Relaxed structures: HfTa2C3

The amount of Zr in HfTa2C3 was varied, by putting it in place of one Hf atom in cells of 54 and 30 atoms. In each cell the atoms and the lattice relaxed.

Zr substituting for Hf in HfTa2C3 (I4/mmm), 11.1% Zr, relaxed in r2SCAN (VASP):
{"group": "I4/mmm", "cell": {"a": 9.595, "c": 13.535}, "sites": [["C", "2b", 0, 0, 0.5], ["C", "4e", 0, 0, 0.1701], ["C", "8h", 0.168, 0.168, 0], ["C", "8j", 0, 0.3333, 0.5], ["C", "16m", 0.1667, 0.1667, 0.3311], ["C", "16n", 0, 0.3334, 0.1688], ["Hf", "8h", 0.1665, 0.1665, 0.5], ["Hf", "8i", 0, 0.3335, 0], ["Ta", "4e", 0, 0, 0.3336], ["Ta", "16m", 0.1668, 0.1668, 0.1663], ["Ta", "16n", 0, 0.3333, 0.3336], ["Zr", "2a", 0, 0, 0]]}

Zr substituting for Hf in HfTa2C3 (I4/mmm), 11.1% Zr, relaxed in PBEsol (VASP):
{"group": "I4/mmm", "cell": {"a": 9.538, "c": 13.463}, "sites": [["C", "2b", 0, 0, 0.5], ["C", "4e", 0, 0, 0.1697], ["C", "8h", 0.1678, 0.1678, 0], ["C", "8j", 0, 0.3333, 0.5], ["C", "16m", 0.1666, 0.1666, 0.3313], ["C", "16n", 0, 0.3334, 0.1687], ["Hf", "8h", 0.1665, 0.1665, 0.5], ["Hf", "8i", 0, 0.3335, 0], ["Ta", "4e", 0, 0, 0.3337], ["Ta", "16m", 0.1667, 0.1667, 0.1663], ["Ta", "16n", 0, 0.3333, 0.3337], ["Zr", "2a", 0, 0, 0]]}

Zr substituting for Hf in HfTa2C3 (I4/mmm), 20% Zr, relaxed in r2SCAN (VASP):
{"group": "I4/m", "cell": {"a": 7.152, "c": 13.552}, "sites": [["C", "2b", 0, 0, 0.5], ["C", "4e", 0, 0, 0.1701], ["C", "8h", 0.1006, 0.6977, 0], ["C", "16i", 0.1002, 0.7, 0.3311], ["Hf", "8h", 0.1003, 0.7003, 0.5], ["Ta", "4e", 0, 0, 0.3337], ["Ta", "16i", 0.1, 0.6998, 0.1662], ["Zr", "2a", 0, 0, 0]]}

Zr substituting for Hf in HfTa2C3 (I4/mmm), 20% Zr, relaxed in PBEsol (VASP):
{"group": "I4/m", "cell": {"a": 7.11, "c": 13.475}, "sites": [["C", "2b", 0, 0, 0.5], ["C", "4e", 0, 0, 0.1698], ["C", "8h", 0.1005, 0.698, 0], ["C", "16i", 0.1002, 0.7, 0.3313], ["Hf", "8h", 0.1003, 0.7003, 0.5], ["Ta", "4e", 0, 0, 0.3339], ["Ta", "16i", 0.1, 0.6998, 0.1662], ["Zr", "2a", 0, 0, 0]]}
